Relaxed structures: Pt4AuNi5

In Pt4AuNi5, the spins of the Ni atoms were started parallel, alternating in sign from one plane of Ni to the next, or absent. The atoms, the lattice and the sizes of the moments relaxed in each state.

Pt4AuNi5 (P4/mmm), spins ferromagnetic, relaxed in PBEsol:
{"group": "P4/mmm", "cell": {"a": 2.696, "c": 17.893}, "sites": [["Au", "1d", 0.5, 0.5, 0.5], ["Ni", "1a", 0, 0, 0], ["Ni", "2g", 0, 0, 0.1982], ["Ni", "2g", 0, 0, 0.3949], ["Pt", "2h", 0.5, 0.5, 0.0992], ["Pt", "2h", 0.5, 0.5, 0.2972]]}

Pt4AuNi5 (P4/mmm), spins ferromagnetic, relaxed in r2SCAN (doubtful):
{"group": "P4/mmm", "cell": {"a": 2.725, "c": 17.911}, "sites": [["Au", "1d", 0.5, 0.5, 0.5], ["Ni", "1a", 0, 0, 0], ["Ni", "2g", 0, 0, 0.1982], ["Ni", "2g", 0, 0, 0.3945], ["Pt", "2h", 0.5, 0.5, 0.099], ["Pt", "2h", 0.5, 0.5, 0.297]]}

Pt4AuNi5 (P4/mmm), no spin, relaxed in PBEsol:
{"group": "P4/mmm", "cell": {"a": 2.702, "c": 17.704}, "sites": [["Au", "1d", 0.5, 0.5, 0.5], ["Ni", "1a", 0, 0, 0], ["Ni", "2g", 0, 0, 0.198], ["Ni", "2g", 0, 0, 0.3947], ["Pt", "2h", 0.5, 0.5, 0.0991], ["Pt", "2h", 0.5, 0.5, 0.2968]]}

Pt4AuNi5 (P4/mmm), no spin, relaxed in r2SCAN:
{"group": "P4/mmm", "cell": {"a": 2.724, "c": 17.677}, "sites": [["Au", "1d", 0.5, 0.5, 0.5], ["Ni", "1a", 0, 0, 0], ["Ni", "2g", 0, 0, 0.1979], ["Ni", "2g", 0, 0, 0.3943], ["Pt", "2h", 0.5, 0.5, 0.0991], ["Pt", "2h", 0.5, 0.5, 0.2965]]}
